Relaxed structures: Na2InBiBr6

In Na2InBiBr6, every Br atom was replaced by Cl or I. Each began in the structure of Na2InBiBr6, and the atoms and the lattice relaxed within its symmetry.

Na2InBiBr6 (R3), relaxed in r2SCAN (VASP):
{"group": "R3", "cell": {"a": 7.539, "c": 20.6}, "sites": [["Bi", "3a", 0, 0, 0.3047], ["Br", "9b", 0.0036, 0.3458, 0.5651], ["Br", "9b", 0.0661, 0.7125, 0.0598], ["In", "3a", 0, 0, 0.7896], ["Na", "3a", 0, 0, 0.497], ["Na", "3a", 0, 0, 0.9816]]}

Na2InBiBr6 (R3), relaxed in HSE06 (VASP):
{"group": "R3", "cell": {"a": 7.607, "c": 20.865}, "sites": [["Bi", "3a", 0, 0, 0.6955], ["Br", "9b", 0.0142, 0.3342, 0.7677], ["Br", "9b", 0.0272, 0.6292, 0.2755], ["In", "3a", 0, 0, 0.2087], ["Na", "3a", 0, 0, 0.0169], ["Na", "3a", 0, 0, 0.5017]]}

Na2InBiBr6 (R3), relaxed in LDA (SIESTA):
{"group": "R3", "cell": {"a": 7.329, "c": 19.462}, "sites": [["Bi", "3a", 0, 0, 0.6943], ["Br", "9b", 0.0087, 0.5967, 0.2661], ["Br", "9b", 0.0326, 0.3464, 0.7744], ["In", "3a", 0, 0, 0.2215], ["Na", "3a", 0, 0, 0.0194], ["Na", "3a", 0, 0, 0.4958]]}

Na2InBiCl6 (R3), relaxed in PBEsol (GPAW):
{"group": "R3", "cell": {"a": 7.16, "c": 19.282}, "sites": [["Bi", "3a", 0, 0, 0.6981], ["Cl", "9b", 0.0183, 0.3435, 0.7683], ["Cl", "9b", 0.0283, 0.6231, 0.2743], ["In", "3a", 0, 0, 0.2116], ["Na", "3a", 0, 0, 0.0145], ["Na", "3a", 0, 0, 0.5003]]}

Na2InBiCl6 (R3), relaxed in HSE06 (VASP):
{"group": "R3", "cell": {"a": 7.261, "c": 19.699}, "sites": [["Bi", "3a", 0, 0, 0.6973], ["Cl", "9b", 0.0128, 0.3392, 0.7665], ["Cl", "9b", 0.03, 0.6181, 0.2759], ["In", "3a", 0, 0, 0.2126], ["Na", "3a", 0, 0, 0.0157], ["Na", "3a", 0, 0, 0.4996]]}

Na2InBiCl6 (R3), relaxed in LDA (SIESTA):
{"group": "R3", "cell": {"a": 7.01, "c": 18.255}, "sites": [["Bi", "3a", 0, 0, 0.3017], ["Cl", "9b", 0.009, 0.3111, 0.894], ["Cl", "9b", 0.0906, 0.7416, 0.0668], ["In", "3a", 0, 0, 0.7742], ["Na", "3a", 0, 0, 0.5051], ["Na", "3a", 0, 0, 0.9844]]}

Na2InBiI6 (R3), relaxed in r2SCAN (VASP):
{"group": "R3", "cell": {"a": 8.052, "c": 22.382}, "sites": [["Bi", "3a", 0, 0, 0.3068], ["I", "9b", 0.0143, 0.3359, 0.8976], ["I", "9b", 0.045, 0.6925, 0.059], ["In", "3a", 0, 0, 0.7972], ["Na", "3a", 0, 0, 0.4932], ["Na", "3a", 0, 0, 0.9807]]}

Na2InBiI6 (R3), relaxed in PBEsol (GPAW):
{"group": "R3", "cell": {"a": 7.978, "c": 21.999}, "sites": [["Bi", "3a", 0, 0, 0.6936], ["I", "9b", 0.018, 0.7069, 0.6071], ["I", "9b", 0.0201, 0.3334, 0.7709], ["In", "3a", 0, 0, 0.2019], ["Na", "3a", 0, 0, 0.0172], ["Na", "3a", 0, 0, 0.5057]]}

Na2InBiI6 (R3), relaxed in LDA (SIESTA):
{"group": "R3", "cell": {"a": 7.838, "c": 20.967}, "sites": [["Bi", "3a", 0, 0, 0.6916], ["I", "9b", 0.0048, 0.6105, 0.2668], ["I", "9b", 0.0305, 0.3381, 0.7752], ["In", "3a", 0, 0, 0.215], ["Na", "3a", 0, 0, 0.0221], ["Na", "3a", 0, 0, 0.4978]]}

Na2InBiCl6 (R3), held on the lattice of Na2InBiBr6, relaxed in r2SCAN (VASP):
{"group": "R3", "cell": {"a": 7.538, "c": 20.605}, "sites": [["Bi", "3a", 0, 0, 0.3038], ["Cl", "9b", 0.0106, 0.356, 0.566], ["Cl", "9b", 0.0816, 0.7069, 0.0515], ["In", "3a", 0, 0, 0.8005], ["Na", "3a", 0, 0, 0.5053], ["Na", "3a", 0, 0, 0.9855]]}

Na2InBiCl6 (R3), held on the lattice of Na2InBiBr6, relaxed in PBEsol (GPAW):
{"group": "R3", "cell": {"a": 7.495, "c": 20.479}, "sites": [["Bi", "3a", 0, 0, 0.3028], ["Cl", "9b", 0.0066, 0.3633, 0.5664], ["Cl", "9b", 0.0703, 0.6899, 0.0531], ["In", "3a", 0, 0, 0.8003], ["Na", "3a", 0, 0, 0.4983], ["Na", "3a", 0, 0, 0.9879]]}

Na2InBiCl6 (R3), held on the lattice of Na2InBiBr6, relaxed in LDA (SIESTA):
{"group": "R3", "cell": {"a": 7.33, "c": 19.458}, "sites": [["Bi", "3a", 0, 0, 0.7002], ["Cl", "9b", 0.0288, 0.3484, 0.7685], ["Cl", "9b", 0.0376, 0.6289, 0.275], ["In", "3a", 0, 0, 0.2104], ["Na", "3a", 0, 0, 0.0112], ["Na", "3a", 0, 0, 0.5001]]}
